Relaxed structures: TiCrP

Hydrostatic pressure was applied to TiCrP. The atoms and the lattice relaxed at each pressure.

TiCrP (P-62m), relaxed in LDA (CP2K):
{"group": "P-62m", "cell": {"a": 6.288, "c": 3.176}, "sites": [["Cr", "3f", 0, 0.2539, 0], ["P", "1b", 0, 0, 0.5], ["P", "2c", "1/3", "2/3", 0], ["Ti", "3g", 0, 0.595, 0.5]]}

TiCrP (P-62m), at 5 GPa, relaxed in r2SCAN (VASP):
{"group": "P-62m", "cell": {"a": 6.339, "c": 3.202}, "sites": [["Cr", "3f", 0, 0.2545, 0], ["P", "1b", 0, 0, 0.5], ["P", "2c", "1/3", "2/3", 0], ["Ti", "3g", 0, 0.5957, 0.5]]}

TiCrP (P-62m), at 5 GPa, relaxed in PBEsol (VASP):
{"group": "P-62m", "cell": {"a": 6.304, "c": 3.172}, "sites": [["Cr", "3f", 0, 0.2543, 0], ["P", "1b", 0, 0, 0.5], ["P", "2c", "1/3", "2/3", 0], ["Ti", "3g", 0, 0.5951, 0.5]]}

TiCrP (P-62m), at 10 GPa, relaxed in r2SCAN (VASP):
{"group": "P-62m", "cell": {"a": 6.301, "c": 3.175}, "sites": [["Cr", "3f", 0, 0.2548, 0], ["P", "1b", 0, 0, 0.5], ["P", "2c", "1/3", "2/3", 0], ["Ti", "3g", 0, 0.5956, 0.5]]}

TiCrP (P-62m), at 10 GPa, relaxed in PBEsol (VASP):
{"group": "P-62m", "cell": {"a": 6.268, "c": 3.146}, "sites": [["Cr", "3f", 0, 0.2546, 0], ["P", "1b", 0, 0, 0.5], ["P", "2c", "1/3", "2/3", 0], ["Ti", "3g", 0, 0.5952, 0.5]]}

TiCrP (P-62m), at 15 GPa, relaxed in r2SCAN (VASP):
{"group": "P-62m", "cell": {"a": 6.266, "c": 3.152}, "sites": [["Cr", "3f", 0, 0.2551, 0], ["P", "1b", 0, 0, 0.5], ["P", "2c", "1/3", "2/3", 0], ["Ti", "3g", 0, 0.5955, 0.5]]}

TiCrP (P-62m), at 15 GPa, relaxed in PBEsol (VASP):
{"group": "P-62m", "cell": {"a": 6.234, "c": 3.122}, "sites": [["Cr", "3f", 0, 0.255, 0], ["P", "1b", 0, 0, 0.5], ["P", "2c", "1/3", "2/3", 0], ["Ti", "3g", 0, 0.5952, 0.5]]}

TiCrP (P-62m), at 20 GPa, relaxed in r2SCAN (VASP):
{"group": "P-62m", "cell": {"a": 6.234, "c": 3.129}, "sites": [["Cr", "3f", 0, 0.2554, 0], ["P", "1b", 0, 0, 0.5], ["P", "2c", "1/3", "2/3", 0], ["Ti", "3g", 0, 0.5955, 0.5]]}

TiCrP (P-62m), at 20 GPa, relaxed in PBEsol (VASP):
{"group": "P-62m", "cell": {"a": 6.203, "c": 3.099}, "sites": [["Cr", "3f", 0, 0.2553, 0], ["P", "1b", 0, 0, 0.5], ["P", "2c", "1/3", "2/3", 0], ["Ti", "3g", 0, 0.5953, 0.5]]}

TiCrP (P-62m), at 20 GPa, relaxed in LDA (CP2K):
{"group": "P-62m", "cell": {"a": 6.156, "c": 3.081}, "sites": [["Cr", "3f", 0, 0.2553, 0], ["P", "1b", 0, 0, 0.5], ["P", "2c", "1/3", "2/3", 0], ["Ti", "3g", 0, 0.5951, 0.5]]}
